Computed properties of VFeNi4 (Cmmm)

VFeNi4 was built from NbFePd4 (Cmmm) by replacing Nb by V, then replacing Pd by Ni.

Our DFT code relaxed the cell in PBEsol, with our DFT code's soft PAW datasets, plane waves to 420 eV, Gaussian smearing of 0.1 eV. That geometry also served for LDA (VASP).

Computing times, on virtual CPUs of a shared AMD EPYC server
Method | k-points | One run
PBEsol (our DFT code) | 8×8×3 | 93 s on 1 CPU
LDA (VASP) | 8×8×3 | not given
r2SCAN (our DFT code) | 8×8×3 | 1.9 min on 1 CPU
r2SCAN-L (VASP) | 8×8×3 | not given
MGGAC (VASP) | 8×8×3 | not given
PBEsol+DMFT (w2dynamics) | 10×10×10 | not given
One run is the wall time to compute the 12-atom cell from scratch, at fixed geometry with those k-points, plus any analysis of its bands, orbitals and charges, which differs between methods. DMFT's k-points and times are for primitive cells, which can have fewer atoms, and one run covers its bands and all the iterations of its loop.

The density of states is a broadened average over interpolated bands, and can be 20% or more from the value at the Fermi level itself. Bulk VFeNi4 was computed with one antiparallel order, which can lower its symmetry. At its relaxed geometry under PBEsol, the parallel order ends within 15 meV per magnetic atom, so the true order is left open.

Density of states within 0.4 eV of E_F (states/eV per atom): LDA gives 1.15

The hybrid HSE06 in our DFT code has no result, as its electronic state failed the program's own checks. The machine-learned potential SevenNet-0 has no result, as it relaxes the parent to another structure. Dynamical mean-field theory (PBEsol+DMFT in w2dynamics; U = 6.6 eV and J = 0.82 eV on Fe d; U = 8.5 eV and J = 0.93 eV on Ni d; U = 4.9 eV and J = 0.64 eV on V d) describes the paramagnet at 600 K. Such results depend on U and J. The paramagnet is a Fermi liquid. It has a mass enhancement of 1.9 and unscreened d moments of up to 0.9 μB.

At 0 K, PBEsol finds no imaginary vibration at the zone centre.

data_VFeNi4
_symmetry_space_group_name_H-M 'Cmmm'
_symmetry_Int_Tables_number 65
_cell_length_a 3.469
_cell_length_b 10.568
_cell_length_c 3.491
_cell_angle_alpha 90
_cell_angle_beta 90
_cell_angle_gamma 90
loop_
_atom_site_label
_atom_site_fract_x
_atom_site_fract_y
_atom_site_fract_z
Fe1 0 0.5 0.5
V1 0 0 0
Ni1 0 0.3349 0
Ni2 0 0.167 0.5